Relaxed structures: CaZn3F8

One point defect at a time was put into CaZn3F8: F vacancy (site 2 of 8); Zn vacancy (site 1 of 3). The perfect cell has 36 atoms. Its lattice was held, and the atoms relaxed.

CaZn3F8 (Cm), relaxed in r2SCAN+D3(BJ)-ATM:
{"group": "Cm", "cell": {"a": 12.4, "b": 3.893, "c": 6.484, "beta": 95.2}, "sites": [["Ca", "2a", 0.4981, 0.5, 0.9967], ["F", "2a", 0.1344, 0, 0.2467], ["F", "2a", 0.1391, 0.5, 0.5547], ["F", "2a", 0.1774, 0, 0.8707], ["F", "2a", 0.3126, 0, 0.4588], ["F", "2a", 0.317, 0.5, 0.0838], ["F", "2a", 0.4569, 0, 0.8236], ["F", "2a", 0.4578, 0, 0.2071], ["F", "2a", 0.497, 0.5, 0.5687], ["Zn", "2a", 0.1701, 0, 0.5652], ["Zn", "2a", 0.2803, 0, 0.134], ["Zn", "2a", 0.4714, 0, 0.5177]]}

CaZn3F8 (started in Cm), relaxed in HSE03:
36
Lattice="0.5586 -3.9078 -6.53 -6.296 5.8617 0.0656 6.296 5.8617 -0.0656" pbc="T T T"
Ca 6.838 1.954 -6.577
Ca 0.542 0 -6.511
Ca 0.542 3.908 -6.511
F -1.78 0 -5.973
F 4.516 1.954 -6.038
F -1.78 3.908 -5.973
Zn 4.003 0 -5.693
Zn 4.003 3.908 -5.693
Zn -2.293 1.954 -5.628
F -0.128 -1.954 -5.158
F -0.128 1.954 -5.158
F -0.128 5.862 -5.158
F 2.141 0 -4.951
F 2.141 3.908 -4.951
F -4.155 1.954 -4.886
F 4.223 3.907 -3.552
F -2.073 1.953 -3.486
F -2.073 5.86 -3.486
Zn 6.178 3.908 -3.195
Zn -0.118 1.954 -3.13
Zn -0.118 5.862 -3.13
F 0.209 0 -2.864
F 1.97 1.954 -2.949
F -4.326 3.908 -2.883
F 0.209 3.908 -2.864
Zn 2.376 3.908 -2.863
F 1.97 5.862 -2.949
F 0.209 7.816 -2.864
Zn 2.376 7.816 -2.863
Zn -3.92 5.862 -2.797
F -0.364 1.954 -1.128
F -0.364 5.862 -1.128
F -0.364 9.77 -1.128
F 2.308 3.908 -0.877
F 2.308 7.816 -0.877
F -3.988 5.862 -0.811

CaZn3F8 (started in Cm), relaxed in HSE06:
36
Lattice="0.5582 -3.907 -6.5283 -6.2939 5.8605 0.0653 6.2939 5.8605 -0.0653" pbc="T T T"
Ca 6.836 1.954 -6.575
Ca 0.542 0 -6.51
Ca 0.542 3.907 -6.51
F -1.78 0 -5.971
F 4.514 1.953 -6.036
F -1.78 3.907 -5.971
Zn 4.002 0 -5.692
Zn 4.002 3.907 -5.692
Zn -2.292 1.953 -5.626
F -0.128 -1.953 -5.157
F -0.128 1.954 -5.157
F -0.128 5.861 -5.157
F 2.14 0 -4.95
F -4.154 1.954 -4.884
F 2.14 3.907 -4.95
F 4.222 3.906 -3.551
F -2.072 1.952 -3.486
F -2.072 5.859 -3.486
Zn 6.176 3.907 -3.195
Zn -0.118 1.954 -3.129
Zn -0.118 5.861 -3.129
F 0.209 0 -2.863
F 1.969 1.953 -2.948
F -4.324 3.907 -2.882
F 0.209 3.907 -2.863
Zn 2.375 3.907 -2.862
F 1.969 5.861 -2.948
F 0.209 7.814 -2.863
Zn 2.375 7.814 -2.862
Zn -3.919 5.861 -2.797
F -0.365 1.954 -1.129
F -0.365 5.861 -1.129
F -0.365 9.768 -1.129
F 2.308 3.907 -0.876
F 2.308 7.814 -0.876
F -3.986 5.86 -0.811

A neutral F vacancy (site 2 of 8) in CaZn3F8 (Cm), 36-atom cell, spin-polarized, relaxed in r2SCAN:
35
Lattice="0.5429 -3.9009 -6.4755 -6.2184 5.8514 0.0565 6.2184 5.8514 -0.0565" pbc="T T T"
Ca 0.543 -3.893 -6.47
Ca 0.533 -0.003 -6.433
F 4.437 1.953 -6.02
F -1.789 0.011 -5.93
F -1.873 3.894 -5.859
Zn 3.972 3.905 -5.786
Zn 3.94 0.028 -5.635
Zn -2.364 1.922 -5.488
F 2.105 3.928 -5.195
F -0.082 -1.965 -5.128
F -0.132 1.948 -5.146
F -0.142 5.864 -5.139
F 2.106 -0.043 -4.868
F -4.189 1.944 -4.747
F 4.151 3.867 -3.628
F -2.023 1.946 -3.445
F -2.022 5.92 -3.441
Zn 6.11 3.869 -3.175
Zn -0.066 1.946 -3.136
Zn -0.055 5.89 -3.131
F 2.004 1.956 -2.97
F 0.271 3.916 -3.017
Zn 2.361 3.911 -2.88
F 2.011 5.867 -2.901
F 0.217 -0.016 -2.843
Zn -3.856 5.833 -2.752
F -4.25 3.873 -2.745
F 0.223 7.805 -2.604
Zn 2.488 7.799 -2.494
F -0.3 1.985 -1.153
F -0.376 5.776 -1.152
F -0.529 9.787 -1.146
F 2.263 3.906 -0.879
F -3.969 5.863 -0.771
Ca -0.233 7.784 -0.035

A neutral F vacancy (site 2 of 8) in CaZn3F8 (Cm), 36-atom cell, spin-polarized, relaxed in PBEsol:
35
Lattice="0.5501 -3.9055 -6.4758 -6.2332 5.8583 0.0622 6.2332 5.8583 -0.0622" pbc="T T T"
Ca 0.553 -3.894 -6.465
Ca 0.543 -0.002 -6.435
F 4.466 1.955 -6.06
F -1.771 0.009 -5.965
F -1.854 3.903 -5.877
Zn 4.012 3.909 -5.759
Zn 3.954 0.032 -5.641
Zn -2.344 1.922 -5.509
F 2.126 3.933 -5.223
F -0.08 -1.973 -5.106
F -0.129 1.95 -5.145
F -0.146 5.877 -5.126
F 2.111 -0.049 -4.876
F -4.181 1.95 -4.754
F 4.158 3.872 -3.614
F -2.02 1.929 -3.459
F -2.034 5.939 -3.44
Zn 6.122 3.878 -3.158
Zn -0.07 1.947 -3.125
Zn -0.071 5.893 -3.116
F 2 1.961 -2.982
F 0.269 3.917 -3.011
Zn 2.361 3.913 -2.871
F 2.001 5.867 -2.905
F 0.218 -0.014 -2.822
F -4.264 3.882 -2.731
Zn -3.869 5.844 -2.748
F 0.222 7.814 -2.589
Zn 2.468 7.807 -2.584
F -0.292 1.987 -1.133
F -0.369 5.787 -1.134
F -0.496 9.798 -1.12
F 2.253 3.907 -0.874
F -3.985 5.877 -0.766
Ca -0.23 7.794 -0.024

A neutral F vacancy (site 2 of 8) in CaZn3F8 (Cm), 36-atom cell, spin-polarized, relaxed in r2SCAN+D3(BJ)-ATM:
35
Lattice="0.535 -3.8926 -6.4623 -6.1996 5.8389 0.0504 6.1996 5.8389 -0.0504" pbc="T T T"
Ca 0.525 -0.004 -6.42
F 4.413 1.95 -6.013
F -1.795 0.012 -5.924
F -1.881 3.884 -5.848
Zn 3.949 3.897 -5.786
Zn 3.923 0.028 -5.625
Zn -2.372 1.918 -5.471
F 2.086 3.921 -5.178
F -0.074 -1.961 -5.125
F -0.14 1.942 -5.136
F -0.143 5.851 -5.134
F 2.092 -0.045 -4.852
F -4.194 1.938 -4.74
F 4.14 3.854 -3.63
F -2.024 1.947 -3.434
F -2.011 5.914 -3.443
Zn 6.095 3.857 -3.17
Zn -0.067 1.942 -3.132
Zn -0.046 5.883 -3.13
F 2.001 1.951 -2.962
F 0.267 3.91 -3.014
Zn 2.356 3.903 -2.876
F 2.019 5.86 -2.883
F 0.212 -0.018 -2.835
F -4.229 3.86 -2.736
Zn -3.84 5.819 -2.748
F 0.224 7.79 -2.579
Zn 2.491 7.783 -2.443
F -0.312 1.983 -1.154
F -0.38 5.761 -1.153
F -0.549 9.767 -1.15
F 2.254 3.896 -0.878
F -3.96 5.853 -0.771
Ca -0.001 0.007 0
Ca -0.238 7.767 -0.04

A neutral F vacancy (site 2 of 8) in CaZn3F8 (Cm), 36-atom cell, spin-polarized, relaxed in HSE03:
35
Lattice="0.5586 -3.9078 -6.53 -6.296 5.8617 0.0656 6.296 5.8617 -0.0656" pbc="T T T"
Ca 0.554 -0.003 -6.447
Ca -5.735 1.968 -6.442
F 4.51 1.962 -6.093
F -1.79 0.01 -5.991
F -1.871 3.897 -5.934
Zn 4.036 3.913 -5.816
Zn 4.001 0.028 -5.683
Zn -2.391 1.924 -5.546
F 2.155 3.935 -5.307
F -0.133 1.947 -5.182
F -0.175 5.883 -5.167
F -0.1 -1.969 -5.148
F 2.167 -0.039 -4.916
F -4.217 1.944 -4.816
F 4.186 3.884 -3.642
F -2.042 1.955 -3.485
F -2.054 5.911 -3.441
Zn -0.08 1.955 -3.152
Zn 6.17 3.875 -3.19
F 0.303 3.921 -3.077
Zn -0.074 5.896 -3.142
F 2.012 1.962 -2.998
F 0.226 -0.012 -2.892
Zn 2.393 3.92 -2.875
F 2.017 5.877 -2.94
F -4.328 3.877 -2.776
Zn -3.904 5.84 -2.771
F 0.198 7.816 -2.635
Zn 2.538 7.814 -2.531
F -0.277 2 -1.151
F -0.338 5.77 -1.146
F -0.484 9.811 -1.136
F 2.296 3.914 -0.877
F -4.024 5.873 -0.783
Ca -0.236 7.79 -0.026

A neutral F vacancy (site 2 of 8) in CaZn3F8 (Cm), 36-atom cell, spin-polarized, relaxed in HSE06:
35
Lattice="0.5582 -3.907 -6.5283 -6.2939 5.8605 0.0653 6.2939 5.8605 -0.0653" pbc="T T T"
Ca 0.553 -0.003 -6.445
Ca -5.733 1.967 -6.441
F 4.508 1.962 -6.091
F -1.79 0.01 -5.989
F -1.871 3.896 -5.932
Zn 4.033 3.913 -5.817
Zn 4 0.028 -5.681
Zn -2.391 1.923 -5.544
F 2.154 3.934 -5.304
F -0.135 1.946 -5.18
F -0.176 5.882 -5.166
F -0.1 -1.969 -5.147
F 2.166 -0.039 -4.915
F -4.216 1.943 -4.815
F 4.185 3.883 -3.642
F -2.042 1.955 -3.483
F -2.053 5.91 -3.441
Zn -0.08 1.955 -3.152
Zn 6.168 3.874 -3.19
F 0.303 3.921 -3.076
Zn -0.073 5.895 -3.142
F 2.011 1.962 -2.997
F 0.227 -0.012 -2.891
Zn 2.393 3.919 -2.874
F 2.017 5.877 -2.939
F -4.326 3.876 -2.776
Zn -3.903 5.839 -2.771
F 0.199 7.815 -2.634
Zn 2.538 7.813 -2.524
F -0.278 1.999 -1.152
F -0.338 5.768 -1.146
F -0.485 9.809 -1.137
F 2.296 3.913 -0.877
F -4.023 5.871 -0.783
Ca -0.236 7.789 -0.027

A neutral Zn vacancy (site 1 of 3) in CaZn3F8 (Cm), 36-atom cell, spin-polarized, relaxed in r2SCAN:
35
Lattice="0.5429 -3.9009 -6.4755 -6.2184 5.8514 0.0565 6.2184 5.8514 -0.0565" pbc="T T T"
Ca 0.518 0.047 -6.451
Ca 0.613 3.87 -6.446
F -1.761 0.139 -5.867
F 4.407 1.897 -5.9
F -1.76 3.809 -5.91
Zn 3.971 3.961 -5.586
Zn -2.529 1.969 -5.532
Zn -2.188 5.771 -5.55
F -0.194 -1.895 -5.202
F 0.268 1.948 -5.08
F -0.13 5.782 -5.139
F -4.33 2 -4.986
F 2.166 -0.066 -4.88
F 2.135 3.975 -4.735
F -1.96 1.984 -3.725
F 4.246 3.946 -3.463
F -1.98 5.781 -3.403
Zn -0.128 1.966 -3.174
Zn 6.205 3.833 -3.184
Zn -0.004 5.895 -3.101
F -0.097 7.786 -3.018
F 0.138 -0.016 -2.869
F 1.988 1.931 -2.867
F 0.159 3.927 -2.871
Zn 2.373 3.928 -2.78
F -4.327 3.969 -2.849
Zn -3.863 5.827 -2.814
F 1.9 5.804 -2.799
F -0.364 1.988 -1.227
F -0.395 9.696 -1.151
F -0.375 5.865 -1.127
F -3.912 5.864 -0.858
F 2.32 3.825 -0.845
F 2.26 7.835 -0.609
Ca 6.045 5.84 -0.163

A neutral Zn vacancy (site 1 of 3) in CaZn3F8 (Cm), 36-atom cell, spin-polarized, relaxed in PBEsol (doubtful):
35
Lattice="0.5501 -3.9055 -6.4758 -6.2332 5.8583 0.0622 6.2332 5.8583 -0.0622" pbc="T T T"
Ca 0.608 3.874 -6.45
Ca 0.521 0.044 -6.446
F -1.745 0.137 -5.881
F 4.451 1.896 -5.925
F -1.746 3.823 -5.925
Zn 3.999 3.968 -5.583
Zn -2.181 5.782 -5.551
Zn -2.525 1.973 -5.535
F -0.193 -1.894 -5.195
F 0.257 1.951 -5.092
F -0.122 5.782 -5.127
F -4.339 1.997 -4.999
F 2.177 -0.055 -4.903
F 2.144 3.961 -4.743
F -1.971 1.986 -3.715
F 4.251 3.953 -3.465
F -1.991 5.787 -3.409
Zn -0.137 1.967 -3.175
Zn 6.216 3.838 -3.176
Zn -0.005 5.903 -3.098
F -0.106 7.798 -2.956
F 0.143 -0.009 -2.859
F 1.985 1.939 -2.877
F 0.163 3.922 -2.861
F -4.34 3.972 -2.855
Zn 2.364 3.924 -2.787
Zn -3.875 5.833 -2.82
F 1.917 5.798 -2.817
F -0.36 1.993 -1.214
F -0.343 5.862 -1.117
F -0.381 9.719 -1.128
F 2.328 3.831 -0.856
F -3.926 5.878 -0.864
F 2.252 7.848 -0.584
Ca 6.073 5.855 -0.177

A neutral Zn vacancy (site 1 of 3) in CaZn3F8 (Cm), 36-atom cell, spin-polarized, relaxed in r2SCAN+D3(BJ)-ATM:
35
Lattice="0.535 -3.8926 -6.4623 -6.1996 5.8389 0.0504 6.1996 5.8389 -0.0504" pbc="T T T"
Ca 0.515 0.045 -6.438
Ca 0.59 3.863 -6.447
F -1.766 0.133 -5.857
F 4.387 1.903 -5.887
F -1.765 3.803 -5.903
Zn 3.964 3.954 -5.581
Zn -2.537 1.963 -5.509
Zn -2.185 5.762 -5.543
F -0.183 -1.892 -5.191
F 0.251 1.945 -5.075
F -0.127 5.773 -5.13
F -4.337 1.986 -4.956
F 2.154 -0.07 -4.871
F 2.126 3.955 -4.737
F -1.973 1.977 -3.701
F 4.233 3.938 -3.462
F -1.974 5.77 -3.4
Zn -0.139 1.961 -3.169
Zn 6.191 3.825 -3.172
Zn 0.002 5.885 -3.1
F -0.101 7.771 -2.978
F 0.142 -0.015 -2.865
F 1.988 1.933 -2.863
F 0.161 3.916 -2.872
Zn 2.362 3.911 -2.783
F -4.308 3.951 -2.828
Zn -3.847 5.812 -2.805
F 1.913 5.785 -2.808
F -0.372 1.987 -1.224
F -0.369 5.845 -1.129
F -0.42 9.683 -1.149
F 2.315 3.823 -0.852
F -3.921 5.858 -0.847
F 2.252 7.833 -0.614
Ca 6.039 5.83 -0.16
